Relaxed structures: LaTi2O6

In LaTi2O6, a fraction x of the Ti atoms was replaced by Sn. Every composition used one cell of 9 atoms with 2 of these sites, and the atoms and the lattice relaxed.

LaTi2O6 (I-42m), relaxed in LDA+U (VASP):
{"group": "I-42m", "cell": {"a": 5.404, "c": 7.751}, "sites": [["La", "2a", 0, 0, 0], ["O", "4c", 0, 0.5, 0], ["O", "8i", 0.2124, 0.2124, 0.7609], ["Ti", "4d", 0, 0.5, 0.25]]}

LaTi2O6 (I-42m), relaxed in LDA (CP2K):
{"group": "I-42m", "cell": {"a": 5.376, "c": 7.673}, "sites": [["La", "2a", 0, 0, 0], ["O", "4c", 0, 0.5, 0], ["O", "8i", 0.2208, 0.2208, 0.7581], ["Ti", "4d", 0, 0.5, 0.25]]}

LaTiSnO6 (I-4), relaxed in PBEsol (GPAW):
{"group": "I-4", "cell": {"a": 5.508, "c": 7.971}, "sites": [["La", "2a", 0, 0, 0], ["O", "4f", 0, 0.5, 0.5065], ["O", "8g", 0.1946, 0.2072, 0.7652], ["Sn", "2c", 0, 0.5, 0.25], ["Ti", "2d", 0, 0.5, 0.75]]}

LaTiSnO6 (I-4), relaxed in LDA+U (VASP):
{"group": "I-4", "cell": {"a": 5.484, "c": 7.967}, "sites": [["La", "2a", 0, 0, 0], ["O", "4f", 0, 0.5, 0.5062], ["O", "8g", 0.1916, 0.2036, 0.7663], ["Sn", "2c", 0, 0.5, 0.25], ["Ti", "2d", 0, 0.5, 0.75]]}

LaTiSnO6 (I-4), relaxed in LDA (CP2K):
{"group": "I-4", "cell": {"a": 5.457, "c": 7.892}, "sites": [["La", "2a", 0, 0, 0], ["O", "4f", 0, 0.5, 0.5064], ["O", "8g", 0.1967, 0.209, 0.7631], ["Sn", "2c", 0, 0.5, 0.25], ["Ti", "2d", 0, 0.5, 0.75]]}

LaSn2O6 (I-42m), unstable to distortion according to a learned potential, relaxed in PBEsol (GPAW):
{"group": "I-42m", "cell": {"a": 5.592, "c": 8.21}, "sites": [["La", "2a", 0, 0, 0], ["O", "4c", 0, 0.5, 0], ["O", "8i", 0.1907, 0.1907, 0.7704], ["Sn", "4d", 0, 0.5, 0.25]]}

LaSn2O6 (I-42m), unstable to distortion according to a learned potential, relaxed in LDA+U (VASP):
{"group": "I-42m", "cell": {"a": 5.563, "c": 8.19}, "sites": [["La", "2a", 0, 0, 0], ["O", "4c", 0, 0.5, 0], ["O", "8i", 0.189, 0.189, 0.7715], ["Sn", "4d", 0, 0.5, 0.25]]}

LaSn2O6 (I-42m), unstable to distortion according to a learned potential, relaxed in LDA (CP2K):
{"group": "I-42m", "cell": {"a": 5.527, "c": 8.161}, "sites": [["La", "2a", 0, 0, 0], ["O", "4c", 0, 0.5, 0], ["O", "8i", 0.1897, 0.1897, 0.7684], ["Sn", "4d", 0, 0.5, 0.25]]}
